Relaxed structures: GeTi3O8

The amount of N in GeTi3O8 was varied, by putting it in place of one O atom (site 1 of 3) in cells of 36 and 12 atoms. In each cell the atoms and the lattice relaxed.

N substituting for O (site 1 of 3) in GeTi3O8 (C222), 4.17% N, spin-polarized, relaxed in PBEsol (Quantum ESPRESSO):
36
Lattice="-5.2946 0 5.2882 2.6677 -4.7898 5.3087 2.6677 4.7898 5.3087" pbc="T T T"
O -1.286 -0.392 3.98
O 1.342 0.389 4.005
Ti 1.338 2.396 3.967
O 2.644 -2.865 5.278
O 0.014 -1.905 5.302
Ge 0.014 0.006 5.302
O 0.014 1.908 5.302
O 2.639 2.895 5.288
O 1.349 -4.378 6.606
Ti 1.333 -2.385 6.63
O -3.998 -0.397 6.604
O 1.314 -0.392 6.624
O -1.314 0.389 6.599
Ti -1.311 2.396 6.637
O 0 -2.822 7.935
N -2.634 -2.042 7.946
Ti -2.634 -0.019 7.946
O -2.634 1.975 7.946
O 2.665 -1.961 7.952
Ti 2.681 -0.008 7.95
O 2.695 1.967 7.977
O 0.03 2.829 7.96
Ti 0.014 4.781 7.962
O -1.276 -4.411 9.331
Ti -1.275 -2.401 9.294
O -1.269 -0.397 9.288
O 4.013 -0.387 9.286
O 1.346 0.412 9.306
Ti 1.362 2.405 9.282
O 0.056 -1.895 10.625
Ge 0.038 0.002 10.612
Ge 5.325 0.002 10.609
O 0.051 1.925 10.634
O 1.349 -0.387 11.935
O -1.323 0.378 11.87
Ti -1.324 2.389 11.907

N substituting for O (site 1 of 3) in GeTi3O8 (C222), 12.5% N, spin-polarized, relaxed in PBEsol (Quantum ESPRESSO):
12
Lattice="-0.0363 0 -5.3199 -5.3292 0 -0.0363 -2.6646 4.7935 -0.0181" pbc="T T T"
O -1.393 0.383 -4.053
Ti -1.392 2.401 -4.011
O -6.728 4.413 -4.029
O -2.683 1.993 -2.678
N -5.347 2.755 -2.696
Ti -5.347 4.763 -2.696
O -3.966 4.413 -1.364
O -3.973 0.383 -1.303
Ti -3.973 2.401 -1.345
Ge -5.329 0.009 -0.036
O -5.329 1.932 -0.036
O -2.665 2.916 -0.018
